Computed properties of SrCa3Te2S2 (Cmmm)

SrCa3Te2S2 was built from SrCa3S4 (Cmmm) by replacing 50% of the S by Te in an ordered pattern.

Method
Our DFT code relaxed the cell in r2SCAN, with our DFT code's soft PAW datasets, plane waves to 500 eV, Gaussian smearing of 0.02 eV. That geometry also served for the hybrid HSE06 (our DFT code). A copy was also relaxed with PBEsol (our DFT code) and the machine-learned potential PET-MAD-S 1.6.

Computing times, on virtual CPUs of a shared AMD EPYC server
Method | k-points | One run
r2SCAN (our DFT code) | 4×4×6 | 54 s on 1 CPU
PBEsol (our DFT code) | 4×4×6 | 37 s on 1 CPU
v2-sregTM (VASP) | 4×4×6 | not given
r2SCAN+D3(BJ)-ATM (our DFT code) | 4×4×6 | 29 s on 1 CPU
HSE06 (our DFT code) | 2×2×4 | 46 s on 1 CPU
DD-RSH-CAM (VASP) | 2×2×4 | not given
PET-MAD-S 1.6 | n/a | 1 s on 1 CPU
One run is the wall time to compute the 8-atom cell from scratch, at fixed geometry with those k-points, plus any analysis of its bands, orbitals and charges, which differs between methods. One run of DD-RSH-CAM (VASP) leaves out the run for its permittivity.

Spin-orbit coupling is left out of the properties listed below, though the crystal holds Te. The formation energy's elemental references include the S8 molecule.

Structure
The crystal is orthorhombic, Cmmm (No. 65), with a = 8.666 Å, b = 12.435 Å, c = 4.334 Å. Its sites are S 4h (0.257, 0, 1/2); Te 4i (0, 0.2551, 0); Ca 2b (0, 1/2, 0), 4f (1/4, 1/4, 1/2); Sr 2a (0, 0, 0). Sr has 4 S at 3.11 and 2 Te at 3.17 Å.

Properties
Property | r2SCAN | HSE06 | PBEsol | PET-MAD-S 1.6
Band gap (eV) | 2.26 | 2.72 | 1.67 | n/a
Formation energy (eV/atom) | −2.107 | n/a | −1.845 | −2.131
Volume per atom (Å³) | 29.19 | n/a | 28.09 | 29.03
Bulk modulus (GPa) | n/a | n/a | 46 | 45
Harmonic-mean electron mass (m_e) | 0.357 | n/a | 0.325 | n/a
Harmonic-mean hole mass (m_e) | 0.41 | n/a | 0.35 | n/a

In r2SCAN the gap is direct; the valence edge is mainly Te p and S p; the conduction edge is mainly Ca d.

Stability
At 0 K, r2SCAN finds a vibration that is very soft or unstable, though local-orbital PBEsol in the program CP2K finds no imaginary vibration at the zone centre. Its r2SCAN energy of mixing from SrCa3S4 and SrCa3Te4 in the Cmmm structure is +100 meV/atom.